Relaxed structures: MoReS2Te2

In MoReS2Te2, one S atom in 8 (next to 2 Mo and 1 Re) was replaced by Cl or As. All runs used one cell of 24 atoms, in which the atoms and the lattice relaxed.

Cl substituting for S (next to 2 Mo and 1 Re) in MoReS2Te2 (Imm2), 1 in 8, relaxed in r2SCAN:
24
Lattice="0 7.0846 0.0048 7.3294 0 0 0 -0.0071 -10.2284" pbc="T T T"
Re 0 1.391 -9.229
Re 0 5.714 -9.215
S 1.857 0.013 -8.895
S 5.472 0.013 -8.895
Te 1.756 3.557 -8.928
Te 5.574 3.557 -8.928
Cl 3.665 1.625 -6.465
Te 0 1.797 -6.443
Te 0 5.278 -6.423
S 3.665 5.382 -6.416
Mo 2.261 3.532 -6.095
Mo 5.069 3.532 -6.095
Re 3.665 2.135 -4.119
Re 3.665 4.9 -4.122
S 1.808 3.523 -3.795
S 5.522 3.523 -3.795
Te 1.899 7.07 -3.803
Te 5.431 7.07 -3.803
Te 3.665 1.772 -1.367
S 0 1.868 -1.295
S 0 5.24 -1.281
Te 3.665 5.334 -1.348
Mo 1.397 0.012 -0.966
Mo 5.932 0.012 -0.966

Cl substituting for S (next to 2 Mo and 1 Re) in MoReS2Te2 (Imm2), 1 in 8, relaxed in PBEsol:
24
Lattice="0 7.0197 0.0035 7.2269 0 0 0 -0.0052 -10.0805" pbc="T T T"
Re 0 1.385 -9.093
Re 0 5.659 -9.081
Te 1.743 3.527 -8.814
Te 5.483 3.527 -8.814
S 1.855 0.015 -8.749
S 5.372 0.015 -8.749
Cl 3.613 1.612 -6.38
Te 0 1.772 -6.334
Te 0 5.235 -6.318
S 3.613 5.348 -6.344
Mo 2.219 3.497 -6.016
Mo 5.008 3.497 -6.016
Re 3.613 2.111 -4.057
Re 3.613 4.86 -4.059
Te 1.859 7.003 -3.757
Te 5.368 7.003 -3.757
S 1.758 3.491 -3.721
S 5.469 3.491 -3.721
Te 3.613 1.758 -1.326
S 0 1.867 -1.3
S 0 5.176 -1.286
Te 3.613 5.282 -1.309
Mo 1.391 0.011 -0.963
Mo 5.836 0.011 -0.963

As substituting for S (next to 2 Mo and 1 Re) in MoReS2Te2 (Imm2), 1 in 8, relaxed in r2SCAN:
24
Lattice="0 7.0276 -0.0186 7.3697 0 0 0 0.0267 -10.3109" pbc="T T T"
Re 0 1.4 -9.314
Re 0 5.691 -9.327
S 1.864 0.027 -8.992
S 5.505 0.027 -8.992
Te 1.757 3.54 -8.964
Te 5.613 3.54 -8.964
As 3.685 1.572 -6.55
Te 0 1.788 -6.545
Te 0 5.348 -6.543
S 3.685 5.362 -6.471
Mo 2.239 3.544 -6.133
Mo 5.131 3.544 -6.133
Re 3.685 4.896 -4.171
Re 3.685 2.151 -4.141
Te 1.917 0.01 -3.831
Te 5.452 0.01 -3.831
S 1.818 3.518 -3.831
S 5.552 3.518 -3.831
Te 3.685 1.741 -1.361
Te 3.685 5.308 -1.407
S 0 1.856 -1.302
S 0 5.174 -1.314
Mo 1.396 0.003 -0.975
Mo 5.974 0.003 -0.975

As substituting for S (next to 2 Mo and 1 Re) in MoReS2Te2 (Imm2), 1 in 8, relaxed in PBEsol:
24
Lattice="0 6.9589 -0.0132 7.2488 0 0 0 0.019 -10.1628" pbc="T T T"
Re 0 1.385 -9.175
Re 0 5.622 -9.182
S 1.863 0.021 -8.842
S 5.386 0.021 -8.842
Te 1.745 3.497 -8.84
Te 5.504 3.497 -8.84
As 3.624 1.521 -6.483
Te 0 1.758 -6.433
Te 0 5.292 -6.424
S 3.624 5.33 -6.395
Mo 2.192 3.508 -6.054
Mo 5.057 3.508 -6.054
Re 3.624 2.122 -4.078
Re 3.624 4.851 -4.105
Te 1.87 0.009 -3.785
Te 5.379 0.009 -3.785
S 1.76 3.481 -3.757
S 5.489 3.481 -3.757
Te 3.624 5.25 -1.366
Te 3.624 1.73 -1.326
S 0 1.857 -1.303
S 0 5.105 -1.309
Mo 1.388 0.003 -0.969
Mo 5.861 0.003 -0.969
